Relaxed structures: Fe3Co5

Biaxial strain was applied to Fe3Co5 in the (010) plane. Positive strain is tensile. Indices refer to the conventional cell of the ordered crystal (Pmm2). On the hexagonal axes of the simpler crystal in which Fe and Co aren't told apart, (010) is of the type {0001}. The atoms and the rest of the lattice relaxed, so that the only stress is the imposed one.

Fe3Co5 (Pmm2), spin-polarized, relaxed in PBEsol (VASP) (doubtful):
{"group": "Pmm2", "cell": {"a": 2.438, "b": 7.847, "c": 4.225}, "sites": [["Co", "1a", 0, 0, 0.336], ["Co", "1b", 0, 0.5, 0.332], ["Co", "1c", 0.5, 0, 0.8344], ["Co", "2g", 0, 0.2524, 0.6688], ["Fe", "1d", 0.5, 0.5, 0.8304], ["Fe", "2h", 0.5, 0.252, 0.1649]]}

Fe3Co5 (Pmm2), -1.6% biaxial strain in the (010) plane, spin-polarized, relaxed in PBEsol (VASP) (doubtful):
{"group": "Pmm2", "cell": {"a": 2.399, "b": 7.908, "c": 4.157}, "sites": [["Co", "1a", 0, 0, 0.3346], ["Co", "1b", 0, 0.5, 0.3326], ["Co", "1c", 0.5, 0, 0.8336], ["Co", "2g", 0, 0.2527, 0.6686], ["Fe", "1d", 0.5, 0.5, 0.8313], ["Fe", "2h", 0.5, 0.2518, 0.1654]]}

Fe3Co5 (Pmm2), -0.8% biaxial strain in the (010) plane, spin-polarized, relaxed in PBEsol (VASP) (doubtful):
{"group": "Pmm2", "cell": {"a": 2.418, "b": 7.873, "c": 4.191}, "sites": [["Co", "1a", 0, 0, 0.3352], ["Co", "1b", 0, 0.5, 0.3322], ["Co", "1c", 0.5, 0, 0.8341], ["Co", "2g", 0, 0.2526, 0.6687], ["Fe", "1d", 0.5, 0.5, 0.8309], ["Fe", "2h", 0.5, 0.2518, 0.1651]]}

Fe3Co5 (Pmm2), +0.8% biaxial strain in the (010) plane, spin-polarized, relaxed in PBEsol (VASP) (doubtful):
{"group": "Pmm2", "cell": {"a": 2.457, "b": 7.829, "c": 4.258}, "sites": [["Co", "1a", 0, 0, 0.3365], ["Co", "1b", 0, 0.5, 0.3323], ["Co", "1c", 0.5, 0, 0.8342], ["Co", "2g", 0, 0.2521, 0.6687], ["Fe", "1d", 0.5, 0.5, 0.8302], ["Fe", "2h", 0.5, 0.2523, 0.1647]]}

Fe3Co5 (Pmm2), +1.6% biaxial strain in the (010) plane, spin-polarized, relaxed in PBEsol (VASP) (doubtful):
{"group": "Pmm2", "cell": {"a": 2.477, "b": 7.82, "c": 4.292}, "sites": [["Co", "1a", 0, 0, 0.336], ["Co", "1b", 0, 0.5, 0.3336], ["Co", "1c", 0.5, 0, 0.8327], ["Co", "2g", 0, 0.2518, 0.6688], ["Fe", "1d", 0.5, 0.5, 0.8306], ["Fe", "2h", 0.5, 0.2525, 0.1648]]}

Fe3Co5 (Pmm2), +1.6% biaxial strain in the (010) plane, other dimensions held, spin-polarized, relaxed in PBEsol (VASP) (doubtful):
{"group": "Pmm2", "cell": {"a": 2.477, "b": 7.847, "c": 4.292}, "sites": [["Co", "1a", 0, 0, 0.3358], ["Co", "1b", 0, 0.5, 0.3341], ["Co", "1c", 0.5, 0, 0.8322], ["Co", "2g", 0, 0.2516, 0.6687], ["Fe", "1d", 0.5, 0.5, 0.8309], ["Fe", "2h", 0.5, 0.2526, 0.1648]]}
